Computed properties of ScAl4P5 (I-4)

This crystal was derived from GaAl4As5 (I-4; itself made from AlAs by substitution) by replacing Ga by Sc, then replacing As by P.

How was it computed?
HSE06: hybrid DFT (our DFT code), gave the structure
r2SCAN: meta-GGA DFT (our DFT code), relaxed for itself
r2SCAN+SOC: meta-GGA DFT (our DFT code), relaxed for itself

Computing times, on virtual CPUs of a shared AMD EPYC server
Method | k-points | One run
HSE06 (our DFT code) | 6×6×6 | 55 s on 4 CPUs
r2SCAN (our DFT code) | 6×6×6 | 52 s on 1 CPU
HLE17 (VASP) | 6×6×6 | not given
r2SCAN+SOC (our DFT code) | 6×6×6 | 97 s on 1 CPU
B1WC (VASP) | 3×3×3 | not given
One run is the wall time to compute the 10-atom cell from scratch, at fixed geometry with those k-points, plus any analysis of its bands, orbitals and charges, which differs between methods. Semilocal runs correct the energies, forces and stresses of B1WC (VASP) for a coarse k-mesh, and a single run's time leaves them out.

The formation energy's elemental references include orthorhombic P.

Where are the atoms?
The crystal is tetragonal (I-4). Its primitive cell in JSON:
{"lattice_angstrom": [[-4.3953, 4.3953, 2.7931], [4.3953, -4.3953, 2.7931], [4.3953, 4.3953, -2.7931]], "species": ["Al", "Al", "Al", "Al", "Sc", "P", "P", "P", "P", "P"], "fractional": [[0.5556, 0.6515, 0.7045], [0.3485, 0.053, 0.9041], [0.1489, 0.4444, 0.0959], [0.947, 0.8511, 0.2955], [0.75, 0.25, 0.5], [0.5, 0.5, 0.0], [0.272, 0.8755, 0.184], [0.1245, 0.3085, 0.3964], [0.9121, 0.728, 0.6036], [0.6915, 0.0879, 0.816]]}

What does the calculation predict?
Method | Band gap (eV) | Formation energy (eV/atom) | Volume per atom (Å³) | Harmonic-mean hole mass (m_e)
HSE06 | 2.48 | −0.783 | 21.58 | n/a
r2SCAN | 2.09 | −0.795 | 21.61 | n/a
r2SCAN+SOC | 2.08 | −0.795 | 21.61 | 0.74

In HSE06 the gap is indirect. HLE17 in the program VASP disagrees on the harmonic-mean hole mass, giving 0.97 m_e.

What is known of its stability?
At 0 K, HSE06 finds no imaginary vibration at the zone centre.